Trigonal SrZrV2O8 from first principles

This crystal was built from SrHfV2O8 (P-3m1) by replacing Hf by Zr.

Method
The geometry is from HSE06 (our DFT code, 420 eV cutoff) under symmetry constraints. Values from r2SCAN (our DFT code), the machine-learned potential PET-MAD-S 1.6 and r2SCAN+D3(BJ) (our DFT code) follow a separate relaxation.

Computing times, on virtual CPUs of a shared AMD EPYC server
Method | k-points | One run
HSE06 (our DFT code) | 6×6×4 | 45 s on 4 CPUs
r2SCAN (our DFT code) | 6×6×4 | 28 s on 1 CPU
r2SCAN+D3(BJ) (our DFT code) | 6×6×4 | 24 s on 1 CPU
MS0 (VASP) | 6×6×4 | not given
r2SCAN0 (our DFT code) | 4×4×3 | 55 s on 2 CPUs
PET-MAD-S 1.6 | n/a | under 1 s on 1 CPU
One run is the wall time to compute the 12-atom cell from scratch, at fixed geometry with those k-points, plus any analysis of its bands, orbitals and charges, which differs between methods. Semilocal runs correct the energies, forces and stresses of r2SCAN0 (our DFT code) for a coarse k-mesh, and a single run's time leaves them out.

Structure
Trigonal, P-3m1 (No. 164), with a = 5.607 Å, c = 6.917 Å
O 2d (2/3, 1/3, 0.001), 6i (0.1640, 0.3281, 0.308)
V 2d (1/3, 2/3, 0.232)
Sr 1a (0, 0, 0)
Zr 1b (0, 0, 1/2)

Sr has 6 O at 2.66 Å; Zr has 6 O at 2.07 Å; V has 4 O at 1.61 to 1.73 Å.

Stability
At 0 K, PBEsol in our DFT code finds it unstable, with imaginary vibration at the zone centre (down to 59i cm⁻¹).

Properties
Property | Method and value
Band gap (eV) | HSE06 gives 4.65, r2SCAN gives 3.44, r2SCAN+D3(BJ) gives 3.45
Formation energy (eV/atom) | HSE06 gives −2.932, r2SCAN gives −3.047, r2SCAN+D3(BJ) gives −3.042
Volume per atom (Å³) | HSE06 gives 15.69, r2SCAN gives 15.67, PET-MAD-S 1.6 gives 15.70, r2SCAN+D3(BJ) gives 15.51
Bulk modulus (GPa) | PET-MAD-S 1.6 gives 75
Harmonic-mean electron mass (m_e) | r2SCAN gives 1.169, r2SCAN+D3(BJ) gives 1.162
Shear modulus (GPa) | PET-MAD-S 1.6 gives 28
Debye temperature from elasticity (K) | PET-MAD-S 1.6 gives 374
Highest TO phonon at Γ (cm⁻¹) | PET-MAD-S 1.6 gives 953

In HSE06 the gap is direct.